Relaxed structures: Ga3AlN3P

In Ga3AlN3P, one Ga atom in 12 (site 1 of 3) was replaced by Si or Zn. All runs used one cell of 32 atoms, in which the atoms and the lattice relaxed.

Ga3AlN3P (Pm), relaxed in r2SCAN+D3(BJ)-ATM:
{"group": "Pm", "cell": {"a": 5.413, "b": 3.312, "c": 5.789, "beta": 90.41}, "sites": [["Al", "1b", 0.4894, 0.5, 0.8329], ["Ga", "1a", 0.5488, 0, 0.3325], ["Ga", "1a", 0.9831, 0, 0.7008], ["Ga", "1b", 0.9805, 0.5, 0.1299], ["N", "1a", 0.6156, 0, 0.6862], ["N", "1b", 0.1302, 0.5, 0.8306], ["N", "1b", 0.6228, 0.5, 0.147], ["P", "1a", 0.1296, 0, 0.3402]]}

Si substituting for Ga (site 1 of 3) in Ga3AlN3P (Pm), 1 in 12, relaxed in r2SCAN:
32
Lattice="-5.3675 0 -5.7953 5.4288 0 -5.8531 5.3981 -6.6464 -0.0289" pbc="T T T"
N 3.406 -4.992 -10.794
Ga 3.02 -3.318 -9.745
P 0.793 0 -9.63
N 3.343 -3.331 -7.661
Ga -0.073 -3.315 -7.572
Ga 5.325 -3.332 -7.601
N -2.025 0 -7.645
Ga -0.043 0 -7.55
N 3.545 0 -7.587
N 0.67 -5.143 -6.868
Al 2.679 -5.01 -6.838
N 6.161 -4.983 -6.825
Al 8.108 -4.968 -6.812
N 0.763 -1.664 -6.796
Al 2.71 -1.679 -6.783
Al -2.719 -1.636 -6.809
Ga -0.093 -5.026 -5.057
Ga 5.312 -4.978 -5.095
Ga -0.086 -1.668 -5.066
Ga 5.305 -1.62 -5.086
N 3.375 -4.974 -5.034
N -2.023 -1.672 -5.005
N 3.375 -1.654 -4.97
P 0.705 -3.339 -3.86
Ga 2.99 -3.328 -3.92
P 6.103 -3.308 -3.889
Ga -2.358 0 -3.943
Ga 2.97 0 -3.895
P 0.663 0 -3.778
N 3.312 -3.315 -1.837
Si -0.092 0 -1.721
N 0.639 -1.504 -1.044

Si substituting for Ga (site 1 of 3) in Ga3AlN3P (Pm), 1 in 12, relaxed in PBEsol:
32
Lattice="-5.3638 0 -5.7798 5.4348 0 -5.8465 5.3993 -6.643 -0.0334" pbc="T T T"
N 3.414 -4.992 -10.775
Ga 3.04 -3.318 -9.725
P 0.807 0 -9.609
N 3.348 -3.33 -7.652
Ga -0.07 -3.314 -7.555
Ga 5.329 -3.329 -7.588
N -2.023 0 -7.631
N 3.545 0 -7.593
Ga -0.045 0 -7.533
N 0.674 -5.135 -6.861
Al 2.68 -5.007 -6.826
N 6.164 -4.98 -6.822
Al 8.111 -4.966 -6.811
N 0.765 -1.663 -6.788
Al 2.711 -1.677 -6.778
Al -2.719 -1.636 -6.793
Ga -0.089 -5.024 -5.051
Ga 5.316 -4.975 -5.091
Ga -0.083 -1.668 -5.057
Ga 5.311 -1.619 -5.084
N 3.378 -4.974 -5.018
N -2.022 -1.669 -4.985
N 3.379 -1.651 -4.962
P 0.715 -3.338 -3.85
Ga 3.004 -3.325 -3.912
P 6.115 -3.305 -3.884
Ga -2.348 0 -3.917
Ga 2.985 0 -3.888
P 0.677 0 -3.773
N 3.312 -3.313 -1.839
Si -0.091 0 -1.723
N 0.638 -1.508 -1.048

Si substituting for Ga (site 1 of 3) in Ga3AlN3P (Pm), 1 in 12, relaxed in r2SCAN+D3(BJ)-ATM:
32
Lattice="-5.352 0 -5.7796 5.4149 0 -5.8389 5.3834 -6.6275 -0.0297" pbc="T T T"
N 3.397 -4.977 -10.766
Ga 3.015 -3.309 -9.718
P 0.796 0 -9.605
Ga -0.071 -3.306 -7.552
N 3.334 -3.32 -7.644
Ga 5.312 -3.321 -7.582
N -2.02 0 -7.626
N 3.535 0 -7.563
Ga -0.043 0 -7.532
N 0.67 -5.126 -6.852
Al 2.671 -4.994 -6.823
N 6.146 -4.968 -6.81
Al 8.087 -4.955 -6.796
N 0.762 -1.659 -6.781
Al 2.703 -1.673 -6.767
Al -2.712 -1.633 -6.793
Ga 5.298 -4.963 -5.084
Ga -0.085 -1.665 -5.055
Ga 5.292 -1.615 -5.074
Ga -0.091 -5.012 -5.044
N 3.365 -4.957 -5.024
N -2.019 -1.671 -4.994
N 3.365 -1.65 -4.956
Ga 2.984 -3.319 -3.909
P 6.088 -3.298 -3.878
Ga -2.345 0 -3.93
Ga 2.963 0 -3.885
P 0.704 -3.329 -3.849
P 0.659 0 -3.768
N 3.303 -3.307 -1.835
Si -0.092 0 -1.715
N 0.638 -1.501 -1.042

Zn substituting for Ga (site 1 of 3) in Ga3AlN3P (Pm), 1 in 12, spin-polarized, relaxed in r2SCAN:
32
Lattice="-5.4462 0 -5.838 5.4766 0 -5.8665 5.4614 -6.5109 -0.0143" pbc="T T T"
N 3.433 -4.878 -10.869
Ga 3.037 -3.25 -9.758
P 0.743 0 -9.712
N 3.396 -3.249 -7.715
N -2.072 0 -7.694
N 3.295 0 -7.714
Ga -0.074 -3.266 -7.599
Ga 5.387 -3.245 -7.613
Ga -0.087 0 -7.617
N 6.18 -4.889 -6.857
Al 8.141 -4.898 -6.869
Al 2.679 -1.613 -6.855
Al 2.687 -4.875 -6.834
N 0.774 -4.816 -6.81
Al -2.774 -1.636 -6.819
N 0.719 -1.622 -6.842
Ga -0.113 -4.883 -5.152
Ga 5.348 -1.628 -5.166
Ga 5.364 -4.908 -5.135
Ga -0.098 -1.603 -5.121
N 3.433 -4.888 -5.001
N -2.028 -1.623 -4.986
N 3.418 -1.633 -5.017
Ga 3.021 -3.261 -3.906
P 6.195 -3.256 -3.855
Ga -2.437 0 -3.856
Ga 2.992 0 -3.916
P 0.734 -3.255 -3.841
P 0.72 0 -3.787
N 3.381 -3.262 -1.863
Zn -0.131 0 -1.705
N 0.759 -1.695 -0.958

Zn substituting for Ga (site 1 of 3) in Ga3AlN3P (Pm), 1 in 12, spin-polarized, relaxed in PBEsol:
32
Lattice="-5.4386 0 -5.8304 5.48 0 -5.8692 5.4593 -6.4976 -0.0194" pbc="T T T"
N 3.439 -4.869 -10.866
Ga 3.052 -3.243 -9.756
P 0.761 0 -9.703
N 3.4 -3.244 -7.719
N -2.064 0 -7.694
N 3.306 0 -7.717
Ga -0.072 -3.26 -7.595
Ga 5.387 -3.238 -7.614
Ga -0.084 0 -7.614
N 6.184 -4.878 -6.862
Al 8.142 -4.886 -6.876
Al 2.682 -1.612 -6.857
Al 2.69 -4.867 -6.836
N 0.775 -4.813 -6.814
Al -2.769 -1.631 -6.817
N 0.724 -1.619 -6.843
Ga -0.11 -4.875 -5.151
Ga 5.349 -1.622 -5.171
Ga 5.369 -4.901 -5.139
Ga -0.09 -1.597 -5.12
N 3.437 -4.879 -5.002
N -2.022 -1.619 -4.983
N 3.418 -1.629 -5.016
Ga 3.032 -3.255 -3.906
P 6.201 -3.247 -3.855
Ga -2.421 0 -3.852
Ga 2.998 0 -3.916
P 0.742 -3.25 -3.836
P 0.723 0 -3.769
N 3.38 -3.254 -1.869
Zn -0.139 0 -1.695
N 0.755 -1.685 -0.964

Zn substituting for Ga (site 1 of 3) in Ga3AlN3P (Pm), 1 in 12, spin-polarized, relaxed in r2SCAN+D3(BJ)-ATM:
32
Lattice="-5.4316 0 -5.8221 5.4647 0 -5.8532 5.4482 -6.4921 -0.0155" pbc="T T T"
N 3.426 -4.864 -10.843
Ga 3.033 -3.241 -9.733
P 0.745 0 -9.688
N 3.389 -3.24 -7.697
N -2.065 0 -7.675
N 3.289 0 -7.696
Ga -0.073 -3.257 -7.58
Ga 5.375 -3.235 -7.596
Ga -0.085 0 -7.599
Al 8.122 -4.883 -6.854
Al 2.682 -4.861 -6.818
N 6.168 -4.874 -6.842
N 0.775 -4.803 -6.795
Al -2.766 -1.631 -6.802
N 0.72 -1.618 -6.826
Al 2.674 -1.609 -6.838
Ga 5.336 -1.623 -5.155
Ga -0.112 -4.869 -5.14
Ga 5.353 -4.894 -5.124
Ga -0.096 -1.598 -5.108
N 3.426 -4.874 -4.99
N -2.023 -1.618 -4.974
N 3.409 -1.628 -5.005
Ga 3.016 -3.251 -3.895
Ga 2.987 0 -3.905
P 0.734 -3.246 -3.831
P 6.182 -3.246 -3.847
Ga -2.428 0 -3.846
P 0.719 0 -3.775
N 3.372 -3.252 -1.859
Zn -0.133 0 -1.699
N 0.758 -1.689 -0.957
